Relaxed structures: Ta3CB2

In Ta3CB2, every Ta atom was replaced by V, Nb or Mo. Each began in the structure of Ta3CB2, and the atoms and the lattice relaxed within its symmetry.

Ta3CB2 (Amm2), relaxed in optB88-vdW (VASP):
{"group": "Amm2", "cell": {"a": 6.601, "b": 7.737, "c": 5.713}, "sites": [["B", "2a", 0, 0, 0.3902], ["B", "2b", 0.5, 0, 0.3841], ["B", "4d", 0, 0.1976, 0.2752], ["C", "4e", 0.5, 0.1897, 0.2716], ["Ta", "2a", 0, 0, 0.9334], ["Ta", "2b", 0.5, 0, 0.967], ["Ta", "8f", 0.2538, 0.1817, 0.5579]]}

V3CB2 (Amm2), relaxed in PBEsol (Quantum ESPRESSO):
{"group": "Amm2", "cell": {"a": 6.185, "b": 7.322, "c": 5.057}, "sites": [["B", "2a", 0, 0, 0.4318], ["B", "2b", 0.5, 0, 0.3941], ["B", "4d", 0, 0.2066, 0.2787], ["C", "4e", 0.5, 0.1946, 0.264], ["V", "2a", 0, 0, 0.9335], ["V", "2b", 0.5, 0, 0.9467], ["V", "8f", 0.2604, 0.1805, 0.5521]]}

V3CB2 (Amm2), relaxed in optB88-vdW (VASP):
{"group": "Amm2", "cell": {"a": 6.175, "b": 7.337, "c": 5.22}, "sites": [["B", "2a", 0, 0, 0.4138], ["B", "2b", 0.5, 0, 0.3881], ["B", "4d", 0, 0.2045, 0.278], ["C", "4e", 0.5, 0.1943, 0.2677], ["V", "2a", 0, 0, 0.9274], ["V", "2b", 0.5, 0, 0.9532], ["V", "8f", 0.2577, 0.1804, 0.5565]]}

Nb3CB2 (Amm2), relaxed in PBEsol (Quantum ESPRESSO):
{"group": "Amm2", "cell": {"a": 6.533, "b": 7.675, "c": 5.681}, "sites": [["B", "2a", 0, 0, 0.3805], ["B", "2b", 0.5, 0, 0.3757], ["B", "4d", 0, 0.2032, 0.28], ["C", "4e", 0.5, 0.1923, 0.273], ["Nb", "2a", 0, 0, 0.954], ["Nb", "2b", 0.5, 0, 0.9602], ["Nb", "8f", 0.2553, 0.181, 0.5559]]}

Nb3CB2 (Amm2), relaxed in optB88-vdW (VASP):
{"group": "Amm2", "cell": {"a": 6.603, "b": 7.708, "c": 5.817}, "sites": [["B", "2a", 0, 0, 0.3737], ["B", "2b", 0.5, 0, 0.3708], ["B", "4d", 0, 0.2019, 0.281], ["C", "4e", 0.5, 0.1903, 0.2736], ["Nb", "2a", 0, 0, 0.9548], ["Nb", "2b", 0.5, 0, 0.9568], ["Nb", "8f", 0.2541, 0.1812, 0.5587]]}

Mo3CB2 (Amm2), relaxed in PBEsol (Quantum ESPRESSO):
{"group": "Amm2", "cell": {"a": 6.22, "b": 7.598, "c": 5.465}, "sites": [["B", "2a", 0, 0, 0.4024], ["B", "2b", 0.5, 0, 0.385], ["B", "4d", 0, 0.1981, 0.2784], ["C", "4e", 0.5, 0.1842, 0.2664], ["Mo", "2a", 0, 0, 0.9249], ["Mo", "2b", 0.5, 0, 0.9361], ["Mo", "8f", 0.2586, 0.1844, 0.5656]]}

Mo3CB2 (Amm2), relaxed in optB88-vdW (VASP):
{"group": "Amm2", "cell": {"a": 6.263, "b": 7.661, "c": 5.543}, "sites": [["B", "2a", 0, 0, 0.3858], ["B", "2b", 0.5, 0, 0.3792], ["B", "4d", 0, 0.1994, 0.2803], ["C", "4e", 0.5, 0.1834, 0.2669], ["Mo", "2a", 0, 0, 0.9308], ["Mo", "2b", 0.5, 0, 0.9371], ["Mo", "8f", 0.2575, 0.183, 0.5681]]}

Mo3CB2 (Amm2), held on the lattice of Ta3CB2, relaxed in r2SCAN (VASP):
{"group": "Amm2", "cell": {"a": 6.593, "b": 7.745, "c": 5.661}, "sites": [["B", "2a", 0, 0, 0.4553], ["B", "2b", 0.5, 0, 0.3892], ["B", "4d", 0, 0.1872, 0.2777], ["C", "4e", 0.5, 0.1805, 0.261], ["Mo", "2a", 0, 0, 0.898], ["Mo", "2b", 0.5, 0, 0.9272], ["Mo", "8f", 0.2595, 0.1895, 0.5632]]}

Mo3CB2 (Amm2), held on the lattice of Ta3CB2, relaxed in PBEsol (Quantum ESPRESSO):
{"group": "Amm2", "cell": {"a": 6.551, "b": 7.7, "c": 5.62}, "sites": [["B", "2a", 0, 0, 0.4604], ["B", "2b", 0.5, 0, 0.3917], ["B", "4d", 0, 0.1882, 0.2772], ["C", "4e", 0.5, 0.1816, 0.2617], ["Mo", "2a", 0, 0, 0.8974], ["Mo", "2b", 0.5, 0, 0.9284], ["Mo", "8f", 0.263, 0.1895, 0.5611]]}

Mo3CB2 (Amm2), held on the lattice of Ta3CB2, relaxed in optB88-vdW (VASP):
{"group": "Amm2", "cell": {"a": 6.6, "b": 7.736, "c": 5.714}, "sites": [["B", "2a", 0, 0, 0.4534], ["B", "2b", 0.5, 0, 0.3856], ["B", "4d", 0, 0.1871, 0.2781], ["C", "4e", 0.5, 0.1813, 0.2627], ["Mo", "2a", 0, 0, 0.8981], ["Mo", "2b", 0.5, 0, 0.9281], ["Mo", "8f", 0.2605, 0.1899, 0.5634]]}
